Relaxed structures: Pb2SnTiO6

In Pb2SnTiO6, every Pb atom was replaced by Ge or Ba. Each began in the structure of Pb2SnTiO6, and the atoms and the lattice relaxed within its symmetry.

Ba2SnTiO6 (P4/mmm), held on the lattice of Pb2SnTiO6, relaxed in PBEsol (VASP):
{"group": "P4/mmm", "cell": {"a": 3.993, "c": 8.174}, "sites": [["Ba", "2g", 0, 0, 0.2575], ["O", "2e", 0, 0.5, 0.5], ["O", "2f", 0, 0.5, 0], ["O", "2h", 0.5, 0.5, 0.2596], ["Sn", "1c", 0.5, 0.5, 0], ["Ti", "1d", 0.5, 0.5, 0.5]]}
